Tetragonal CoGa2Se4 from first principles

CoGa2Se4 was derived from MnGa2Se4 (I-42m) by replacing Mn by Co.

The geometry is from PBEsol (420 eV cutoff) under symmetry constraints. Values from the hybrid HSE06, the machine-learned potential PET-OMat-S and r2SCAN follow a separate relaxation.

Computing times, on virtual CPUs of a shared AMD EPYC server
Method | k-points | One run
PBEsol | 6×6×3 | 68 s on 2 CPUs
r2SCAN | 6×6×3 | 73 s on 2 CPUs
PBEsol0 | 3×3×2 | 60 s on 4 CPUs
HSE06 | 6×6×3 | 67 s on 16 CPUs
PET-OMat-S | n/a | under 1 s on 1 CPU
PBEsol+DMFT (w2dynamics) | 8×8×8 | not given
One run is the wall time to compute the 14-atom cell from scratch, at fixed geometry with those k-points, plus any analysis of its bands, orbitals and charges, which differs between methods. Semilocal runs correct the energies, forces and stresses of PBEsol0 for a coarse k-mesh, and a single run's time leaves them out. DMFT's k-points and times are for primitive cells, which can have fewer atoms, and one run covers its bands and all the iterations of its loop.

Bulk CoGa2Se4 was computed with one antiparallel order, which can lower its symmetry. At its relaxed geometry under PBEsol, the parallel order ends about 30 meV per magnetic atom higher, and no other order was tried. A review of the runs doubts the band gap from PBEsol0, as the step to a band edge, which was taken from another method's bands, may not hold here.

The crystal is tetragonal (I-42m). Its 14-atom cell in POSCAR format:
CoGa2Se4
1.0
5.3947 0 0
0 -5.3947 0
0 0 -10.9634
Co Ga Se
2 4 8
Direct
0 0 0
0.5 0.5 0.5
0.5 0 0.75
0 0.5 0.75
0 0.5 0.25
0.5 0 0.25
0.2391 0.2391 0.6129
0.2609 0.7391 0.8871
0.7609 0.7609 0.6129
0.2391 0.7609 0.3871
0.7391 0.7391 0.1129
0.7609 0.2391 0.3871
0.2609 0.2609 0.1129
0.7391 0.2609 0.8871

Ga has 4 Se at 2.43 Å; Co has 4 Se at 2.34 Å.

Property | PBEsol | HSE06 | PET-OMat-S | r2SCAN
Band gap (eV) | 0.18 | 2.31 | n/a | 1.28
Formation energy (eV/atom) | −0.384 | −0.744 | −0.430 | −0.608
Volume per atom (Å³) | 22.79 | 24.24 | 24.60 | 23.79
Bulk modulus (GPa) | n/a | n/a | 39 | 46
Harmonic-mean electron mass (m_e) | n/a | n/a | n/a | 0.525
Shear modulus (GPa) | n/a | n/a | 22 | 27
Debye temperature from elasticity (K) | n/a | n/a | 241 | 264

Dynamical mean-field theory (PBEsol+DMFT in w2dynamics; U = 7.3 eV and J = 0.88 eV on Co d; a static U of 3 eV on Se p) describes the paramagnet at 600 K. Such results depend on U and J, and a gap is typically 0.6 eV off. The paramagnet is an insulator, whose states are 52% Co d just below the gap and 43% just above. It has a gap of about 1.5 eV and unscreened d moments of up to 2.8 μB.

At 0 K, PBEsol finds no imaginary vibration at the zone centre.